MgCuO2 (P3m1)

This crystal was built from MgZnO2 (P3m1; itself made from ZnO by substitution) by replacing Zn by Cu.

How was it computed?
We optimised the atoms and lattice with plane-wave PBE in VASP, keeping the symmetry. We then ran PBE+U (GPAW; U = 3.3 eV on Co 3d, U = 5.0 eV on Cu 3d) on the result. For comparison we relaxed it with the machine-learned potential CHGNet 0.3.0.

Computing times, on virtual CPUs of a shared server
Method | k-points | One run
PBE (VASP) | 12×12×4 | not given
PBE+U (GPAW) | 12×12×4 | 8.9 min on 6 CPUs
r2SCAN (VASP) | 12×12×4 | not given
CHGNet 0.3.0 | n/a | under 1 s on 1 CPU
One run is the wall time to compute the 8-atom cell from scratch, at fixed geometry with those k-points, plus any analysis of its bands, orbitals and charges, which differs between methods.

PBE often misses the gap of magnetic compounds like this one. Bulk MgCuO2 was computed with parallel spins. At its relaxed geometry under PBE, one antiparallel start ends within 15 meV per magnetic atom, so the true order is left open.

Where are the atoms?
data_MgCuO2
_symmetry_space_group_name_H-M 'P3m1'
_symmetry_Int_Tables_number 156
_cell_length_a 3.271
_cell_length_b 3.271
_cell_length_c 10.332
_cell_angle_alpha 90
_cell_angle_beta 90
_cell_angle_gamma 120
loop_
_atom_site_label
_atom_site_fract_x
_atom_site_fract_y
_atom_site_fract_z
O1 0.3333 0.6667 0.5576
O2 0 0 0.8069
O3 0.3333 0.6667 0.06
O4 0 0 0.3054
Mg1 0 0 0.0028
Mg2 0.3333 0.6667 0.2544
Cu1 0.3333 0.6667 0.7518
Cu2 0 0 0.5004

What does the calculation predict?
Property | Method and value
Formation energy (eV/atom) | PBE gives −1.524
Spin moment per atom (μB) | PBE gives 0.17, PBE+U gives 0.25
Volume per atom (Å³) | PBE gives 11.97, CHGNet 0.3.0 gives 11.87
Bulk modulus (GPa) | CHGNet 0.3.0 gives 101

It has no band gap in PBE, and the states at the Fermi level are mainly Cu d and O p. Local-orbital LDA in the program SIESTA disagrees on the spin moment per atom, giving 0.00 μB.

What is known of its stability?
At 0 K, CHGNet 0.3.0 finds no imaginary vibration in a supercell of 32 atoms.